Relaxed structures: LaIrSi3

One point defect at a time was put into LaIrSi3: Si vacancy (5-fold site); Ir vacancy. The perfect cell has 45 atoms. Its lattice was held, and the atoms relaxed.

LaIrSi3 (I4mm), relaxed in r2SCAN+D3(BJ):
{"group": "I4mm", "cell": {"a": 4.263, "c": 9.831}, "sites": [["Ir", "2a", 0, 0, 0.6539], ["La", "2a", 0, 0, 0.9988], ["Si", "2a", 0, 0, 0.4122], ["Si", "4b", 0, 0.5, 0.2623]]}

A neutral Si vacancy (5-fold site) in LaIrSi3 (I4mm), 45-atom cell, relaxed in r2SCAN:
{"group": "I4mm", "cell": {"a": 12.86, "c": 9.868}, "sites": [["Ir", "2a", 0, 0, 0.664], ["Ir", "8c", 0.1659, 0.1659, 0.1541], ["Ir", "8d", 0, 0.3342, 0.6549], ["La", "2a", 0, 0, 0.0062], ["La", "8c", 0.1644, 0.1644, 0.5], ["La", "8d", 0, 0.3357, 0.9968], ["Si", "4b", 0, 0.5, 0.2615], ["Si", "8c", 0.1671, 0.1671, 0.9131], ["Si", "8d", 0, 0.1675, 0.7624], ["Si", "8d", 0, 0.1829, 0.2586], ["Si", "8d", 0, 0.3323, 0.4133], ["Si", "16e", 0.1656, 0.333, 0.261]]}

A neutral Si vacancy (5-fold site) in LaIrSi3 (I4mm), 45-atom cell, relaxed in PBEsol:
{"group": "I4mm", "cell": {"a": 12.765, "c": 9.814}, "sites": [["Ir", "2a", 0, 0, 0.6565], ["Ir", "8c", 0.1657, 0.1657, 0.1533], ["Ir", "8d", 0, 0.3339, 0.6544], ["La", "2a", 0, 0, 0.0014], ["La", "8c", 0.1652, 0.1652, 0.5001], ["La", "8d", 0, 0.335, 0.9981], ["Si", "4b", 0, 0.5, 0.2623], ["Si", "8c", 0.167, 0.167, 0.9125], ["Si", "8d", 0, 0.1666, 0.7612], ["Si", "8d", 0, 0.176, 0.2621], ["Si", "8d", 0, 0.3318, 0.4131], ["Si", "16e", 0.166, 0.3329, 0.2614]]}

A neutral Si vacancy (5-fold site) in LaIrSi3 (I4mm), 45-atom cell, relaxed in r2SCAN+D3(BJ):
{"group": "I4mm", "cell": {"a": 12.789, "c": 9.831}, "sites": [["Ir", "2a", 0, 0, 0.6719], ["Ir", "8c", 0.1659, 0.1659, 0.1799], ["Ir", "8d", 0, 0.3342, 0.6789], ["La", "2a", 0, 0, 0.3278], ["La", "8c", 0.1643, 0.1643, 0.8332], ["La", "8d", 0, 0.3355, 0.3359], ["Si", "4b", 0, 0.5, 0.0713], ["Si", "8c", 0.1672, 0.1672, 0.4209], ["Si", "8d", 0, 0.1672, 0.571], ["Si", "8d", 0, 0.1811, 0.0736], ["Si", "8d", 0, 0.3322, 0.9205], ["Si", "16e", 0.1657, 0.3329, 0.072]]}

A neutral Ir vacancy in LaIrSi3 (I4mm), 45-atom cell, relaxed in r2SCAN:
{"group": "I4mm", "cell": {"a": 12.86, "c": 9.868}, "sites": [["Ir", "8c", 0.1676, 0.1676, 0.8213], ["Ir", "8d", 0, 0.3306, 0.3215], ["La", "2a", 0, 0, 0.6712], ["La", "8c", 0.1647, 0.1647, 0.1662], ["La", "8d", 0, 0.334, 0.6657], ["Si", "2a", 0, 0, 0.062], ["Si", "4b", 0, 0.5, 0.4256], ["Si", "8c", 0.1679, 0.1679, 0.5807], ["Si", "8d", 0, 0.1618, 0.4302], ["Si", "8d", 0, 0.1682, 0.927], ["Si", "8d", 0, 0.3337, 0.078], ["Si", "16e", 0.1659, 0.3317, 0.4298]]}

A neutral Ir vacancy in LaIrSi3 (I4mm), 45-atom cell, relaxed in PBEsol:
{"group": "I4mm", "cell": {"a": 12.765, "c": 9.814}, "sites": [["Ir", "8c", 0.167, 0.167, 0.8212], ["Ir", "8d", 0, 0.3297, 0.3208], ["La", "2a", 0, 0, 0.6712], ["La", "8c", 0.1657, 0.1657, 0.1664], ["La", "8d", 0, 0.3334, 0.6651], ["Si", "2a", 0, 0, 0.074], ["Si", "4b", 0, 0.5, 0.4246], ["Si", "8c", 0.1674, 0.1674, 0.5804], ["Si", "8d", 0, 0.1576, 0.4264], ["Si", "8d", 0, 0.167, 0.9294], ["Si", "8d", 0, 0.3336, 0.078], ["Si", "16e", 0.1659, 0.3319, 0.4301]]}

A neutral Ir vacancy in LaIrSi3 (I4mm), 45-atom cell, relaxed in r2SCAN+D3(BJ):
{"group": "I4mm", "cell": {"a": 12.789, "c": 9.831}, "sites": [["Ir", "8c", 0.1675, 0.1675, 0.5124], ["Ir", "8d", 0, 0.3301, 0.0123], ["La", "2a", 0, 0, 0.6611], ["La", "8c", 0.1648, 0.1648, 0.1665], ["La", "8d", 0, 0.3338, 0.6676], ["Si", "2a", 0, 0, 0.2692], ["Si", "4b", 0, 0.5, 0.408], ["Si", "8c", 0.1678, 0.1678, 0.7532], ["Si", "8d", 0, 0.1599, 0.9041], ["Si", "8d", 0, 0.1681, 0.4055], ["Si", "8d", 0, 0.3337, 0.2558], ["Si", "16e", 0.1659, 0.3318, 0.9032]]}
